Relaxed structures: Ag2In3

Films of Ag2In3 with (10-10) faces were cut to different thicknesses. Each has the bulk's composition, and bare surfaces. The in-plane lattice was held at the bulk's, and all atoms relaxed.

The (10-10) surface of Ag2In3 (P-3m1), 4.1 Å film, relaxed in PBE (Quantum ESPRESSO):
5
Lattice="4.7992 0 0 0 6.0198 0 0 0 15.7639" pbc="T T F"
Ag 0 1.068 6.513
In 0 4.016 6.496
In 2.4 0 7.882
In 0 2.004 9.268
Ag 0 4.952 9.251

The (10-10) surface of Ag2In3 (P-3m1), 8.3 Å film, relaxed in PBE (Quantum ESPRESSO):
10
Lattice="4.7992 0 0 0 6.0198 0 0 0 19.9098" pbc="T T F"
In 0 3.785 6.606
Ag 0 0.927 6.898
In 2.4 5.595 7.594
In 0 2.166 9.469
Ag 0 5.202 9.512
Ag 2.4 0.818 10.398
In 2.4 3.854 10.441
In 0 0.425 12.316
Ag 2.4 5.093 13.011
In 2.4 2.235 13.303

The (10-10) surface of Ag2In3 (P-3m1), 12.4 Å film, relaxed in PBE (Quantum ESPRESSO):
15
Lattice="4.7992 0 0 0 6.0198 0 0 0 24.0557" pbc="T T F"
In 0 3.767 6.513
Ag 0 0.872 6.739
In 2.4 5.638 7.628
In 0 2.066 9.32
Ag 0 4.985 9.389
Ag 2.4 0.818 10.512
In 2.4 3.808 10.651
In 0 0 12.028
In 2.4 2.211 13.405
Ag 2.4 5.201 13.544
Ag 0 1.035 14.666
In 0 3.953 14.735
In 2.4 0.382 16.427
Ag 0 5.148 17.317
In 0 2.253 17.543
